Relaxed structures: B5N2PAs2

In B5N2PAs2, every B atom was replaced by Al, Ga or In. Each began in the structure of B5N2PAs2, and the atoms and the lattice relaxed within its symmetry.

B5N2PAs2 (Cm), relaxed in HISS+SOC (our DFT code):
{"group": "Cm", "cell": {"a": 9.928, "b": 3.033, "c": 7.427, "beta": 119.45}, "sites": [["As", "2a", 0.1122, 0.5, 0.4248], ["As", "2a", 0.4879, 0.5, 0.9762], ["B", "2a", 0.0065, 0, 0.2509], ["B", "2a", 0.0912, 0.5, 0.6806], ["B", "2a", 0.2036, 0, 0.0183], ["B", "2a", 0.331, 0.5, 0.4854], ["B", "2a", 0.3652, 0, 0.8064], ["N", "2a", 0.19, 0, 0.7955], ["N", "2a", 0.4089, 0, 0.6142], ["P", "2a", 0.3034, 0.5, 0.1976]]}

B5N2PAs2 (Cm), relaxed in LDA (CP2K):
{"group": "Cm", "cell": {"a": 9.895, "b": 3.02, "c": 7.403, "beta": 119.44}, "sites": [["As", "2a", 0.1126, 0.5, 0.4252], ["As", "2a", 0.4878, 0.5, 0.9761], ["B", "2a", 0.0061, 0, 0.2508], ["B", "2a", 0.0917, 0.5, 0.6815], ["B", "2a", 0.2039, 0, 0.0187], ["B", "2a", 0.3316, 0.5, 0.4855], ["B", "2a", 0.3645, 0, 0.805], ["N", "2a", 0.1901, 0, 0.7953], ["N", "2a", 0.409, 0, 0.6141], ["P", "2a", 0.3028, 0.5, 0.1978]]}

Al5N2PAs2 (Cm), relaxed in PBEsol (our DFT code):
{"group": "Cm", "cell": {"a": 11.862, "b": 3.601, "c": 8.898, "beta": 120.89}, "sites": [["Al", "2a", 0.0099, 0, 0.2498], ["Al", "2a", 0.0951, 0.5, 0.6937], ["Al", "2a", 0.2032, 0, 0.0172], ["Al", "2a", 0.3454, 0.5, 0.4979], ["Al", "2a", 0.3469, 0, 0.7801], ["As", "2a", 0.1252, 0.5, 0.4441], ["As", "2a", 0.4806, 0.5, 0.9628], ["N", "2a", 0.1827, 0, 0.7903], ["N", "2a", 0.4104, 0, 0.6093], ["P", "2a", 0.3007, 0.5, 0.2049]]}

Al5N2PAs2 (Cm), relaxed in HISS+SOC (our DFT code):
{"group": "Cm", "cell": {"a": 11.815, "b": 3.582, "c": 8.862, "beta": 120.57}, "sites": [["Al", "2a", 0.0095, 0, 0.2499], ["Al", "2a", 0.0945, 0.5, 0.6914], ["Al", "2a", 0.2028, 0, 0.0168], ["Al", "2a", 0.3436, 0.5, 0.4965], ["Al", "2a", 0.3494, 0, 0.7841], ["As", "2a", 0.1237, 0.5, 0.4414], ["As", "2a", 0.4813, 0.5, 0.9644], ["N", "2a", 0.1838, 0, 0.7914], ["N", "2a", 0.4104, 0, 0.6102], ["P", "2a", 0.301, 0.5, 0.204]]}

Al5N2PAs2 (Cm), relaxed in LDA (CP2K):
{"group": "Cm", "cell": {"a": 11.776, "b": 3.574, "c": 8.825, "beta": 120.86}, "sites": [["Al", "2a", 0.1522, 0.5, 0.2184], ["Al", "2a", 0.1555, 0, 0.5031], ["Al", "2a", 0.297, 0.5, 0.9828], ["Al", "2a", 0.4052, 0, 0.3069], ["Al", "2a", 0.4901, 0.5, 0.7499], ["As", "2a", 0.019, 0, 0.0367], ["As", "2a", 0.3753, 0, 0.5566], ["N", "2a", 0.0898, 0.5, 0.3905], ["N", "2a", 0.3169, 0.5, 0.2093], ["P", "2a", 0.1991, 0, 0.7957]]}

Ga5N2PAs2 (Cm), relaxed in r2SCAN (our DFT code):
{"group": "Cm", "cell": {"a": 12.015, "b": 3.66, "c": 8.956, "beta": 120.07}, "sites": [["As", "2a", 0.1177, 0.5, 0.4321], ["As", "2a", 0.4861, 0.5, 0.9707], ["Ga", "2a", 0.0081, 0, 0.25], ["Ga", "2a", 0.0935, 0.5, 0.6844], ["Ga", "2a", 0.204, 0, 0.0221], ["Ga", "2a", 0.3342, 0.5, 0.4867], ["Ga", "2a", 0.3598, 0, 0.8006], ["N", "2a", 0.1871, 0, 0.7919], ["N", "2a", 0.4075, 0, 0.61], ["P", "2a", 0.3021, 0.5, 0.2014]]}

Ga5N2PAs2 (Cm), relaxed in PBEsol (our DFT code):
{"group": "Cm", "cell": {"a": 11.995, "b": 3.651, "c": 8.947, "beta": 120.05}, "sites": [["As", "2a", 0.118, 0.5, 0.4331], ["As", "2a", 0.4861, 0.5, 0.9699], ["Ga", "2a", 0.0083, 0, 0.2496], ["Ga", "2a", 0.0936, 0.5, 0.6856], ["Ga", "2a", 0.2047, 0, 0.0222], ["Ga", "2a", 0.3349, 0.5, 0.4875], ["Ga", "2a", 0.3585, 0, 0.7989], ["N", "2a", 0.1867, 0, 0.7913], ["N", "2a", 0.4073, 0, 0.6098], ["P", "2a", 0.302, 0.5, 0.2019]]}

Ga5N2PAs2 (Cm), relaxed in HISS+SOC (our DFT code):
{"group": "Cm", "cell": {"a": 11.944, "b": 3.629, "c": 8.908, "beta": 119.97}, "sites": [["As", "2a", 0.1178, 0.5, 0.4322], ["As", "2a", 0.486, 0.5, 0.9707], ["Ga", "2a", 0.0082, 0, 0.2498], ["Ga", "2a", 0.0935, 0.5, 0.6843], ["Ga", "2a", 0.2038, 0, 0.0217], ["Ga", "2a", 0.3344, 0.5, 0.4873], ["Ga", "2a", 0.3594, 0, 0.8001], ["N", "2a", 0.1871, 0, 0.792], ["N", "2a", 0.4077, 0, 0.6102], ["P", "2a", 0.3022, 0.5, 0.2017]]}

Ga5N2PAs2 (Cm), relaxed in LDA (CP2K):
{"group": "Cm", "cell": {"a": 11.933, "b": 3.63, "c": 8.895, "beta": 120.06}, "sites": [["As", "2a", 0.1179, 0.5, 0.4328], ["As", "2a", 0.4861, 0.5, 0.9702], ["Ga", "2a", 0.0082, 0, 0.2499], ["Ga", "2a", 0.0937, 0.5, 0.6852], ["Ga", "2a", 0.2044, 0, 0.0226], ["Ga", "2a", 0.3344, 0.5, 0.4867], ["Ga", "2a", 0.3591, 0, 0.7996], ["N", "2a", 0.1869, 0, 0.7915], ["N", "2a", 0.4072, 0, 0.6097], ["P", "2a", 0.3021, 0.5, 0.2018]]}

In5N2PAs2 (Cm), relaxed in PBEsol (our DFT code):
{"group": "Cm", "cell": {"a": 13.062, "b": 3.954, "c": 9.716, "beta": 120.17}, "sites": [["As", "2a", 0.1201, 0.5, 0.4363], ["As", "2a", 0.4859, 0.5, 0.9686], ["In", "2a", 0.0105, 0, 0.2495], ["In", "2a", 0.0935, 0.5, 0.6867], ["In", "2a", 0.2047, 0, 0.0261], ["In", "2a", 0.3346, 0.5, 0.4846], ["In", "2a", 0.3565, 0, 0.7968], ["N", "2a", 0.1851, 0, 0.7907], ["N", "2a", 0.405, 0, 0.6072], ["P", "2a", 0.304, 0.5, 0.2034]]}

In5N2PAs2 (Cm), relaxed in HISS+SOC (our DFT code):
{"group": "Cm", "cell": {"a": 12.988, "b": 3.934, "c": 9.658, "beta": 120.21}, "sites": [["As", "2a", 0.1199, 0.5, 0.4351], ["As", "2a", 0.4853, 0.5, 0.9691], ["In", "2a", 0.0102, 0, 0.2501], ["In", "2a", 0.0939, 0.5, 0.6852], ["In", "2a", 0.2037, 0, 0.0259], ["In", "2a", 0.3344, 0.5, 0.4847], ["In", "2a", 0.3574, 0, 0.7979], ["N", "2a", 0.1855, 0, 0.7914], ["N", "2a", 0.4059, 0, 0.6077], ["P", "2a", 0.3038, 0.5, 0.203]]}

In5N2PAs2 (Cm), relaxed in LDA (CP2K):
{"group": "Cm", "cell": {"a": 12.994, "b": 3.93, "c": 9.662, "beta": 120.19}, "sites": [["As", "2a", 0.1199, 0.5, 0.4358], ["As", "2a", 0.4861, 0.5, 0.9691], ["In", "2a", 0.0103, 0, 0.2497], ["In", "2a", 0.0937, 0.5, 0.6861], ["In", "2a", 0.2044, 0, 0.0263], ["In", "2a", 0.3342, 0.5, 0.4842], ["In", "2a", 0.3572, 0, 0.7977], ["N", "2a", 0.1853, 0, 0.7906], ["N", "2a", 0.405, 0, 0.6073], ["P", "2a", 0.304, 0.5, 0.2033]]}
